Crystal record: LiScZr2O6 (R3)

This crystal was built from LiScPb2O6 (R3) by replacing Pb by Zr.

PBEsol: plane-wave DFT (VASP), gave the structure
G0W0@PBEsol: many-body GW (VASP), at the PBEsol geometry
SevenNet-0+D3(BJ): machine-learned potential, relaxed for itself

Computing times, on virtual CPUs of a shared Intel Xeon server
Method | k-points | One run
PBEsol (VASP) | 5×5×5 | 97 s on 1 CPU
r2SCAN (VASP) | 5×5×5 | 4.1 min on 1 CPU
TASK (VASP) | 5×5×5 | 16 min on 1 CPU
N12-SX (VASP) | 3×3×3 | 3.6 min on 16 CPUs
HSE06 (VASP) | 3×3×3 | 4.1 min on 16 CPUs
G0W0@PBEsol (VASP) | 4×4×4 | 51 min on 16 CPUs
evGW@r2SCAN (VASP) | 3×3×3 | 20 min on 16 CPUs
G0W0+BSE (VASP) | 5×5×5 | 17 min on 16 CPUs
SevenNet-0+D3(BJ) | n/a | 1 s on 1 CPU
One run is the wall time to compute the 10-atom cell from scratch, at fixed geometry with those k-points, plus any analysis of its bands, orbitals and charges, which differs between methods. Semilocal runs correct the energies, forces and stresses of N12-SX (VASP) and HSE06 (VASP) for a coarse k-mesh, and a single run's time leaves them out. The time of a method with +BSE in its name includes its semilocal bands and screening, but not the run whose gap it borrows.

The G0W0@PBEsol gap is rough, as its basis and k-mesh aren't fully converged.

The crystal is trigonal (R3). Its primitive cell in extended XYZ format, in Å:
10
Lattice="2.6758 1.5449 4.7729 -2.6758 1.5449 4.7729 0 -3.0898 4.7729" pbc="T T T"
Li 0 0 0.108
O -1.561 -0.111 5.558
O 0.684 1.407 5.558
O 0.876 -1.296 5.558
O -1.015 -1.587 7.879
O -0.867 1.672 7.879
O 1.882 -0.085 7.879
Sc 0 0 7.077
Zr 0 0 11.24
Zr 0 0 4.07

Property | Method and value
Band gap (eV) | PBEsol gives 4.33, G0W0@PBEsol gives 6.34
Formation energy (eV/atom) | PBEsol gives −3.315, SevenNet-0+D3(BJ) gives −3.262
Volume per atom (Å³) | PBEsol gives 11.84, SevenNet-0+D3(BJ) gives 12.04
Mean static permittivity | PBEsol gives 24.1
Bulk modulus (GPa) | PBEsol gives 135, SevenNet-0+D3(BJ) gives 124
Harmonic-mean electron mass (m_e) | PBEsol gives 2.089

In PBEsol the gap is nearly direct; the valence edge is mainly O p; the conduction edge is mainly Zr d and Sc d. evGW@r2SCAN tends to overestimate gaps. The self-consistent evGW@r2SCAN in the program VASP gives a band gap of 7.19 eV. Excitons were added by the Bethe-Salpeter equation (G0W0+BSE, in VASP), on PBEsol bands moved rigidly to the gap of G0W0@PBEsol. In tests, such excitons' binding energies lay up to 35% above those of published calculations. The ions are held still. In a polar crystal their screening weakens the real binding, at times severalfold if it is well under 1 eV. The equation's k-mesh and limited bands can put its refractive index 5% off, or 10% near the absorption edge. Too narrow a borrowed gap puts the excitons too low by as much, and an index too high. In G0W0+BSE, the lowest direct exciton's binding energy is 0.80 eV, the lowest bright exciton's energy is 5.66 eV and the mean refractive index at 589 nm is 2.15. The binding energy counts from the smallest direct gap, and that exciton is dark or weak.

At 0 K, PBEsol finds no imaginary vibration at the zone centre.